Relaxed structures: Ga3AlN2P2

In Ga3AlN2P2, a fraction x of the P atoms was replaced by Sb. Every composition used one cell of 8 atoms with 2 of these sites, and the atoms and the lattice relaxed.

Ga3AlN2P2 (Cmm2), relaxed in r2SCAN-L (VASP):
{"group": "Cmm2", "cell": {"a": 7.013, "b": 7.066, "c": 4.957}, "sites": [["Al", "2b", 0, 0.5, 0.445], ["Ga", "2a", 0, 0, 0.4623], ["Ga", "4c", 0.25, 0.25, 0.0422], ["N", "4d", 0.2439, 0.5, 0.2564], ["P", "4e", 0, 0.254, 0.7478]]}

Ga3AlN2P2 (Cmm2), relaxed in HISS (our DFT code):
{"group": "Cmm2", "cell": {"a": 6.972, "b": 7.004, "c": 4.921}, "sites": [["Al", "2b", 0, 0.5, 0.4426], ["Ga", "2a", 0, 0, 0.4614], ["Ga", "4c", 0.25, 0.25, 0.0436], ["N", "4d", 0.2459, 0.5, 0.2553], ["P", "4e", 0, 0.2539, 0.7491]]}

Ga3AlN2P2 (Cmm2), relaxed in optB88-vdW (SIESTA):
{"group": "Cmm2", "cell": {"a": 7.116, "b": 7.171, "c": 5.036}, "sites": [["Al", "2b", 0, 0.5, 0.4442], ["Ga", "2a", 0, 0, 0.464], ["Ga", "4c", 0.25, 0.25, 0.0417], ["N", "4d", 0.2441, 0.5, 0.2565], ["P", "4e", 0, 0.2548, 0.7477]]}

Ga3AlN2SbP (Cm), unstable to distortion according to a learned potential, relaxed in r2SCAN (our DFT code):
{"group": "Cm", "cell": {"a": 7.484, "b": 6.678, "c": 5.375, "beta": 90.22}, "sites": [["Al", "2a", 0.012, 0.5, 0.4256], ["Ga", "2a", 0.492, 0.5, 0.4485], ["Ga", "4b", 0.2487, 0.2785, 0.0803], ["N", "4b", 0.4974, 0.2473, 0.2497], ["P", "2a", 0.2473, 0.5, 0.7177], ["Sb", "2a", 0.2565, 0, 0.7483]]}

Ga3AlN2SbP (Cm), unstable to distortion according to a learned potential, relaxed in PBEsol (our DFT code):
{"group": "Cm", "cell": {"a": 7.591, "b": 6.413, "c": 5.489, "beta": 90.24}, "sites": [["Al", "2a", 0.0132, 0.5, 0.4245], ["Ga", "2a", 0.4927, 0.5, 0.4488], ["Ga", "4b", 0.2482, 0.2871, 0.0943], ["N", "4b", 0.4961, 0.2488, 0.2435], ["P", "2a", 0.2482, 0.5, 0.7078], ["Sb", "2a", 0.2572, 0, 0.7433]]}

Ga3AlN2SbP (Cm), unstable to distortion according to a learned potential, relaxed in r2SCAN-L (VASP):
{"group": "Cm", "cell": {"a": 7.502, "b": 6.71, "c": 5.386, "beta": 90.18}, "sites": [["Al", "2a", 0.0119, 0.5, 0.4274], ["Ga", "2a", 0.4915, 0.5, 0.449], ["Ga", "4b", 0.2491, 0.2772, 0.0783], ["N", "4b", 0.4978, 0.246, 0.2507], ["P", "2a", 0.2466, 0.5, 0.7181], ["Sb", "2a", 0.2563, 0, 0.7473]]}

Ga3AlN2SbP (Cm), unstable to distortion according to a learned potential, relaxed in HSE06 (our DFT code):
{"group": "Cm", "cell": {"a": 7.477, "b": 6.672, "c": 5.379, "beta": 90.22}, "sites": [["Al", "2a", 0.0125, 0.5, 0.4263], ["Ga", "2a", 0.4904, 0.5, 0.4476], ["Ga", "4b", 0.249, 0.2757, 0.0809], ["N", "4b", 0.4981, 0.247, 0.2492], ["P", "2a", 0.2469, 0.5, 0.7203], ["Sb", "2a", 0.2559, 0, 0.7457]]}

Ga3AlN2SbP (Cm), unstable to distortion according to a learned potential, relaxed in optB88-vdW (SIESTA):
{"group": "Cm", "cell": {"a": 7.753, "b": 6.557, "c": 5.6, "beta": 90.37}, "sites": [["Al", "2a", 0.0111, 0.5, 0.4264], ["Ga", "2a", 0.4944, 0.5, 0.4503], ["Ga", "4b", 0.2485, 0.2858, 0.0909], ["N", "4b", 0.496, 0.2474, 0.247], ["P", "2a", 0.2478, 0.5, 0.7032], ["Sb", "2a", 0.2577, 0, 0.7442]]}

Ga3AlN2Sb2 (Cmm2), unstable to distortion according to a learned potential, relaxed in r2SCAN-L (VASP):
{"group": "Cmm2", "cell": {"a": 6.597, "b": 8.049, "c": 5.645}, "sites": [["Al", "2b", 0, 0.5, 0.4112], ["Ga", "2a", 0, 0, 0.4342], ["Ga", "4c", 0.25, 0.25, 0.1108], ["N", "4d", 0.2468, 0.5, 0.2428], ["Sb", "4e", 0, 0.2543, 0.7236]]}

Ga3AlN2Sb2 (Cmm2), unstable to distortion according to a learned potential, relaxed in HISS (our DFT code):
{"group": "Cmm2", "cell": {"a": 6.532, "b": 7.941, "c": 5.601}, "sites": [["Al", "2b", 0, 0.5, 0.4098], ["Ga", "2a", 0, 0, 0.4329], ["Ga", "4c", 0.25, 0.25, 0.1116], ["N", "4d", 0.2481, 0.5, 0.2428], ["Sb", "4e", 0, 0.2538, 0.7242]]}
